Relaxed structures: Hf2Ti3Si4

In Hf2Ti3Si4, one Hf atom in 8 was replaced by Sc, V or Zr. All runs used one cell of 36 atoms, in which the atoms and the lattice relaxed.

Hf2Ti3Si4 (P21/c), relaxed in PBEsol:
{"group": "P2_1/c", "cell": {"a": 6.74, "b": 6.733, "c": 6.561, "beta": 109.22}, "sites": [["Hf", "4e", 0.3098, 0.1714, 0.4363], ["Si", "4e", 0.0089, 0.1265, 0.6315], ["Si", "4e", 0.4213, 0.5349, 0.642], ["Ti", "2a", 0, 0, 0], ["Ti", "4e", 0.249, 0.6781, 0.2546]]}

Hf2Ti3Si4 (P21/c), relaxed in HSE06:
{"group": "P2_1/c", "cell": {"a": 6.77, "b": 6.759, "c": 6.583, "beta": 109.11}, "sites": [["Hf", "4e", 0.3096, 0.1718, 0.436], ["Si", "4e", 0.0081, 0.1259, 0.6312], ["Si", "4e", 0.4213, 0.5349, 0.6414], ["Ti", "2a", 0, 0, 0], ["Ti", "4e", 0.2488, 0.678, 0.2542]]}

Hf2Ti3Si4 (P21/c), relaxed in HSE12s:
{"group": "P2_1/c", "cell": {"a": 6.766, "b": 6.753, "c": 6.577, "beta": 109.09}, "sites": [["Hf", "4e", 0.3097, 0.1717, 0.436], ["Si", "4e", 0.008, 0.1257, 0.6312], ["Si", "4e", 0.4215, 0.535, 0.6411], ["Ti", "2a", 0, 0, 0], ["Ti", "4e", 0.2487, 0.6781, 0.254]]}

Sc substituting for Hf in Hf2Ti3Si4 (P21/c), 1 in 8, relaxed in r2SCAN:
36
Lattice="4.6268 0.0011 6.2392 -2.1612 6.7841 6.2343 -2.1642 -6.7849 6.2342" pbc="T T T"
Si -1.306 -0.853 3.929
Ti 0.061 1.209 4.699
Si 2.069 -0.235 5.346
Hf 0.074 -2.221 5.833
Ti -2.161 -0.004 6.236
Ti 4.618 0.008 6.24
Hf 2.396 2.213 6.648
Si -2.39 -2.542 7.047
Si 0.394 0.238 7.116
Si -2.387 4.24 7.051
Ti -1.024 -4.604 7.813
Ti 2.4 -1.208 7.769
Ti -1.028 2.176 7.834
Si 0.983 -3.154 8.469
Si 3.77 0.853 8.543
Si 0.998 3.618 8.491
Hf -1.007 -1.163 8.944
Hf -1.004 5.617 8.94
Ti 3.541 -3.393 9.357
Ti 3.545 3.387 9.355
Hf 1.306 -5.613 9.75
Hf 1.308 1.166 9.765
Si -0.684 -3.625 10.229
Si -3.468 -0.851 10.172
Si -0.685 3.16 10.242
Ti 1.325 -2.177 10.881
Ti -2.104 1.222 10.934
Ti 1.325 4.602 10.889
Si -0.092 -0.23 11.592
Si 2.686 -4.242 11.655
Si 2.688 2.537 11.663
Sc -2.08 -2.232 12.07
Hf 0.223 2.229 12.875
Si -1.762 0.236 13.352
Ti 0.247 -1.209 14.006
Si 1.603 0.852 14.772

Sc substituting for Hf in Hf2Ti3Si4 (P21/c), 1 in 8, relaxed in PBEsol:
36
Lattice="4.5904 0.0006 6.1966 -2.1557 6.7417 6.1998 -2.1582 -6.743 6.2004" pbc="T T T"
Si -1.301 -0.854 3.912
Ti 0.054 1.199 4.672
Si 2.054 -0.236 5.31
Hf 0.069 -2.213 5.804
Ti -2.156 -0.004 6.202
Ti 4.582 0.008 6.198
Hf 2.369 2.206 6.599
Si -2.383 -2.521 7.014
Si -2.377 4.221 7.016
Si 0.379 0.238 7.077
Ti 2.377 -1.2 7.719
Ti -1.027 -4.574 7.771
Ti -1.031 2.165 7.789
Si 0.971 -3.134 8.416
Si 0.985 3.599 8.435
Si 3.734 0.854 8.482
Hf -1.008 -1.153 8.898
Hf -1.006 5.586 8.895
Ti 3.508 -3.372 9.297
Ti 3.512 3.366 9.295
Hf 1.283 -5.583 9.686
Hf 1.285 1.154 9.7
Si -3.456 -0.854 10.124
Si -0.699 -3.604 10.176
Si -0.698 3.138 10.184
Ti 1.304 -2.166 10.815
Ti 1.304 4.572 10.822
Ti -2.105 1.211 10.872
Si -0.103 -0.233 11.52
Si 2.653 -4.223 11.579
Si 2.657 2.515 11.585
Sc -2.08 -2.222 12.005
Hf 0.203 2.218 12.794
Si -1.773 0.234 13.276
Ti 0.227 -1.2 13.922
Si 1.574 0.851 14.679

Sc substituting for Hf in Hf2Ti3Si4 (P21/c), 1 in 8, relaxed in HSE06:
36
Lattice="4.6177 0.0013 6.2277 -2.1574 6.7694 6.2235 -2.1605 -6.7699 6.2229" pbc="T T T"
Si -1.307 -0.853 3.925
Ti 0.06 1.206 4.689
Si 2.07 -0.237 5.337
Hf 0.075 -2.218 5.826
Ti -2.157 -0.004 6.225
Ti 4.609 0.008 6.23
Hf 2.386 2.212 6.633
Si -2.388 -2.534 7.039
Si -2.385 4.233 7.042
Si 0.389 0.24 7.102
Ti -1.023 -4.592 7.797
Ti 2.396 -1.203 7.758
Ti -1.028 2.173 7.819
Si 0.984 -3.145 8.455
Si 3.765 0.854 8.523
Si 1 3.613 8.479
Hf -1.003 -1.158 8.932
Hf -1.001 5.606 8.924
Ti 3.535 -3.385 9.339
Ti 3.538 3.379 9.338
Hf 1.301 -5.601 9.728
Hf 1.303 1.162 9.745
Si -0.689 -3.616 10.211
Si -3.465 -0.852 10.159
Si -0.688 3.152 10.223
Ti 1.322 -2.173 10.865
Ti -2.102 1.218 10.911
Ti 1.324 4.591 10.87
Si 2.683 -4.235 11.631
Si -0.091 -0.233 11.572
Si 2.687 2.53 11.639
Sc -2.076 -2.228 12.051
Hf 0.22 2.226 12.848
Si -1.763 0.236 13.324
Ti 0.247 -1.205 13.981
Si 1.602 0.852 14.742

V substituting for Hf in Hf2Ti3Si4 (P21/c), 1 in 8, relaxed in r2SCAN:
36
Lattice="4.6057 -0.0073 6.2102 -2.154 6.7429 6.1982 -2.1467 -6.7502 6.2087" pbc="T T T"
Si -1.297 -0.85 3.91
Ti 0.066 1.198 4.679
Si 2.06 -0.239 5.332
Hf 0.083 -2.222 5.806
Hf 2.355 2.231 6.601
Si -2.37 -2.531 7.021
Si -2.329 4.226 6.986
Si 0.404 0.224 7.086
Ti 2.415 -1.225 7.72
Ti -1.01 -4.584 7.809
Ti -1.003 2.173 7.762
Si 0.985 -3.152 8.443
Si 0.963 3.613 8.413
Si 3.747 0.84 8.493
Hf -0.995 -1.166 8.915
Hf -0.998 5.582 8.911
Ti -3.222 -3.366 9.316
Ti -3.218 3.365 9.291
Hf 1.302 -5.597 9.719
Hf 1.293 1.15 9.71
Si -3.423 -0.871 10.138
Si -0.675 3.129 10.18
Si -0.721 -3.561 10.259
Ti 1.331 -2.186 10.841
Ti 1.32 4.569 10.825
Ti -2.084 1.192 10.884
Si -0.122 -0.281 11.526
Si 2.687 -4.236 11.61
Si 2.694 2.53 11.592
V -2.131 -2.17 11.996
Ti -4.282 -0.022 12.404
Ti 2.451 -0.008 12.409
Hf 0.233 2.193 12.805
Si -1.766 0.187 13.268
Ti 0.238 -1.223 13.94
Si 1.605 0.827 14.705

V substituting for Hf in Hf2Ti3Si4 (P21/c), 1 in 8, relaxed in PBEsol:
36
Lattice="4.569 -0.0057 6.1676 -2.1492 6.7037 6.1666 -2.1433 -6.7091 6.1745" pbc="T T T"
Si -1.294 -0.85 3.894
Ti 0.058 1.192 4.653
Si 2.045 -0.239 5.296
Hf 0.077 -2.212 5.777
Hf 2.331 2.222 6.556
Si -2.364 -2.51 6.988
Si 0.387 0.227 7.045
Si -2.321 4.209 6.954
Ti 2.39 -1.215 7.671
Ti -1.011 2.161 7.72
Ti -1.014 -4.556 7.766
Si 0.973 -3.13 8.389
Si 3.71 0.842 8.434
Si 0.944 3.6 8.352
Hf -0.998 -1.153 8.867
Hf -1.003 5.555 8.867
Ti -3.211 3.347 9.242
Hf 1.268 1.143 9.644
Hf 1.277 -5.566 9.655
Si -3.409 -0.875 10.095
Si -0.69 3.111 10.124
Si -0.74 -3.536 10.202
Ti 1.307 -2.172 10.775
Ti -2.087 1.186 10.826
Ti 1.298 4.543 10.758
Si 2.652 -4.214 11.533
Si -0.132 -0.278 11.457
Si 2.659 2.512 11.516
V -2.129 -2.164 11.943
Ti -4.278 -0.016 12.338
Ti 2.418 -0.006 12.334
Hf 0.211 2.186 12.727
Si -1.78 0.186 13.195
Ti 0.22 -1.211 13.861
Si 1.573 0.83 14.616
Ti 1.349 -3.353 15.429

V substituting for Hf in Hf2Ti3Si4 (P21/c), 1 in 8, relaxed in HSE06:
36
Lattice="4.5988 -0.0083 6.1979 -2.1491 6.7255 6.1836 -2.1416 -6.7347 6.1962" pbc="T T T"
Si -1.298 -0.851 3.904
Ti 0.067 1.19 4.666
Si 2.062 -0.242 5.323
Hf 0.084 -2.22 5.797
Hf 2.339 2.237 6.581
Si -2.368 -2.523 7.011
Si -2.329 4.215 6.974
Si 0.401 0.223 7.071
Ti 2.414 -1.221 7.705
Ti -0.994 2.174 7.735
Ti -1.009 -4.571 7.794
Si 0.987 -3.143 8.426
Si 0.963 3.606 8.398
Si 3.743 0.838 8.469
Hf -0.99 -1.165 8.903
Hf -0.994 5.569 8.896
Ti -3.21 -3.355 9.302
Ti -3.211 3.354 9.269
Hf 1.3 -5.587 9.695
Hf 1.29 1.143 9.688
Si -3.423 -0.87 10.114
Si -0.722 -3.555 10.24
Si -0.675 3.116 10.158
Ti 1.333 -2.186 10.823
Ti 1.32 4.553 10.806
Ti -2.08 1.183 10.86
Si -0.12 -0.289 11.5
Si 2.687 -4.232 11.585
Si 2.697 2.521 11.562
V -2.119 -2.168 11.977
Ti -4.261 -0.034 12.376
Ti 2.449 -0.009 12.383
Hf 0.235 2.188 12.774
Si -1.762 0.192 13.242
Ti 0.238 -1.223 13.908
Si 1.611 0.826 14.668

Zr substituting for Hf in Hf2Ti3Si4 (P21/c), 1 in 8, relaxed in r2SCAN:
36
Lattice="4.6241 0.001 6.2385 -2.1624 6.7795 6.2354 -2.1629 -6.778 6.2337" pbc="T T T"
Ti -1.082 -3.389 3.118
Ti -1.081 3.388 3.116
Si -1.307 -0.852 3.932
Ti 0.058 1.206 4.703
Si 2.067 -0.234 5.353
Hf 0.074 -2.221 5.833
Ti -2.162 0 6.235
Ti 4.623 0.002 6.239
Hf 2.39 2.219 6.642
Si -2.389 -2.537 7.048
Si 0.394 0.237 7.118
Si -2.395 4.239 7.053
Ti -1.025 -4.596 7.818
Ti 2.401 -1.207 7.769
Ti -1.024 2.181 7.826
Si 0.985 -3.153 8.47
Si 3.769 0.851 8.542
Si 0.988 3.623 8.478
Hf -1.007 -1.165 8.947
Hf -1.008 5.614 8.955
Hf 1.306 -5.611 9.755
Hf 1.306 1.167 9.758
Si -0.68 -3.63 10.227
Si -3.475 -0.844 10.16
Si -0.687 3.156 10.238
Ti 1.323 -2.179 10.883
Ti -2.104 1.21 10.94
Ti 1.322 4.599 10.889
Si -0.091 -0.228 11.59
Si 2.687 -4.239 11.656
Si 2.683 2.535 11.659
Zr -2.086 -2.222 12.065
Hf 0.222 2.227 12.875
Si -1.765 0.244 13.36
Ti 0.241 -1.205 14.004
Si 1.605 0.855 14.775

Zr substituting for Hf in Hf2Ti3Si4 (P21/c), 1 in 8, relaxed in PBEsol:
36
Lattice="4.588 0.0009 6.1966 -2.1566 6.7382 6.2017 -2.1569 -6.7366 6.1999" pbc="T T T"
Ti -1.079 -3.368 3.101
Ti -1.078 3.368 3.1
Si -1.302 -0.852 3.916
Ti 0.052 1.198 4.676
Si 2.053 -0.235 5.317
Hf 0.07 -2.212 5.804
Ti -2.156 0 6.201
Ti 4.587 0.002 6.197
Hf 2.364 2.211 6.595
Si -2.381 -2.515 7.015
Si -2.386 4.22 7.019
Si 0.378 0.237 7.078
Ti 2.378 -1.198 7.72
Ti -1.028 -4.567 7.775
Ti -1.027 2.169 7.782
Si 0.974 -3.132 8.417
Si 0.976 3.604 8.423
Si 3.734 0.852 8.482
Hf -1.008 -1.154 8.902
Hf -1.01 5.584 8.909
Hf 1.283 -5.581 9.692
Hf 1.283 1.156 9.694
Si -3.464 -0.846 10.111
Si -0.694 -3.609 10.173
Si -0.7 3.135 10.182
Ti 1.301 -2.167 10.818
Ti 1.301 4.569 10.823
Ti -2.104 1.2 10.879
Si -0.1 -0.23 11.52
Si 2.655 -4.219 11.58
Si 2.652 2.515 11.583
Zr -2.085 -2.212 12.001
Hf 0.203 2.217 12.795
Si -1.776 0.243 13.286
Ti 0.224 -1.196 13.921
Si 1.576 0.856 14.682

Zr substituting for Hf in Hf2Ti3Si4 (P21/c), 1 in 8, relaxed in HSE06:
36
Lattice="4.6154 0.0008 6.2269 -2.1584 6.7634 6.2236 -2.1585 -6.762 6.222" pbc="T T T"
Ti 0 0.001 0
Ti -1.079 -3.38 3.112
Ti -1.079 3.381 3.111
Si -1.307 -0.852 3.928
Ti 0.057 1.201 4.692
Si 2.067 -0.236 5.345
Hf 0.076 -2.218 5.826
Ti -2.158 0 6.223
Hf 2.382 2.217 6.625
Si -2.387 -2.528 7.038
Si -2.391 4.233 7.042
Si 0.39 0.238 7.103
Ti -1.023 -4.584 7.803
Ti 2.399 -1.203 7.756
Ti -1.022 2.178 7.808
Si 0.987 -3.144 8.456
Si 3.765 0.851 8.522
Si 0.989 3.618 8.46
Hf -1.003 -1.161 8.935
Hf -1.004 5.602 8.941
Hf 1.302 -5.6 9.734
Hf 1.301 1.162 9.737
Si -3.47 -0.846 10.146
Si -0.685 -3.621 10.21
Si -0.689 3.147 10.217
Ti 1.322 -2.176 10.865
Ti -2.101 1.204 10.918
Ti 1.321 4.586 10.87
Si 2.685 -4.231 11.632
Si -0.089 -0.233 11.57
Si 2.684 2.529 11.634
Zr -2.082 -2.217 12.045
Hf 0.221 2.222 12.847
Si -1.767 0.242 13.332
Ti 0.242 -1.201 13.98
Si 1.606 0.855 14.744

Zr substituting for Hf in Hf2Ti3Si4 (P21/c), 1 in 8, relaxed in HSE12s:
36
Lattice="4.614 0.0007 6.2228 -2.156 6.7567 6.2181 -2.1561 -6.7553 6.2166" pbc="T T T"
Ti 0 0.001 0
Ti -1.078 -3.377 3.109
Ti -1.077 3.377 3.108
Si -1.307 -0.85 3.924
Ti 0.058 1.2 4.687
Si 2.065 -0.236 5.343
Hf 0.078 -2.216 5.821
Ti -2.155 0 6.217
Hf 2.381 2.216 6.62
Si -2.385 -2.527 7.032
Si -2.388 4.227 7.035
Si 0.393 0.238 7.096
Ti -1.021 -4.579 7.796
Ti 2.399 -1.202 7.751
Ti -1.02 2.175 7.8
Si 0.986 -3.141 8.451
Si 3.765 0.849 8.516
Si 0.988 3.615 8.454
Hf -0.999 -1.159 8.927
Hf -1.001 5.598 8.934
Hf 1.302 -5.595 9.726
Hf 1.301 1.16 9.729
Si -3.466 -0.844 10.138
Si -0.681 -3.618 10.201
Si -0.685 3.143 10.207
Ti 1.323 -2.174 10.858
Ti -2.097 1.203 10.907
Ti 1.322 4.582 10.862
Si 2.687 -4.226 11.623
Si -0.089 -0.233 11.562
Si 2.685 2.528 11.625
Zr -2.077 -2.216 12.035
Hf 0.222 2.221 12.837
Si -1.761 0.242 13.319
Ti 0.244 -1.2 13.97
Si 1.608 0.852 14.733
